Computed properties of Ag4PBr (P6mm)

This crystal was built from Cu4PBr (P6mm; itself made from Cu2Te by substitution) by replacing Cu by Ag.

Method
PBE+D3(BJ): plane-wave DFT (GPAW), gave the structure

Computing times, on virtual CPUs of a shared server
Method | k-points | One run
PBE+D3(BJ) (GPAW) | 8×8×4 | 3.1 min on 2 CPUs
r2SCAN+rVV10 (VASP) | 8×8×4 | not given
One run is the wall time to compute the 6-atom cell from scratch, at fixed geometry with those k-points, plus any analysis of its bands, orbitals and charges, which differs between methods.

A machine-learned potential finds that this structure, once disturbed, distorts and gains at least 279 meV per atom. The density of states is a broadened average over interpolated bands, and can be 20% or more from the value at the Fermi level itself. The orbitals' densities at the program's own Fermi level add up to more than the PBE+D3(BJ) density of states. Two such values in three are over 10% too low, and some by half. The formation energy's elemental references include the Br2 molecule and orthorhombic P.

Structure
The crystal is hexagonal (P6mm). Its primitive cell in extended XYZ format, in Å:
6
Lattice="4.5647 0 0 -2.2824 3.9532 0 0 0 7.2039" pbc="T T T"
P 0 0 6.09
Ag 2.282 1.318 1.053
Ag 0 2.635 1.053
Ag 0 2.635 5.431
Ag 2.282 1.318 5.431
Br 0 0 2.554

Properties
Property | PBE+D3(BJ)
Formation energy (eV/atom) | 0.317
Volume per atom (Å³) | 21.67
Density of states at E_F (states/eV per atom) | 0.20

It has no band gap in PBE+D3(BJ), and the states at the Fermi level are mainly Ag s, Ag d and P p. Local-orbital vdW-DF2 in the program SIESTA disagrees on the volume per atom, giving 25.91 Å³.

Stability
In PBE+D3(BJ) it is unstable against its elements.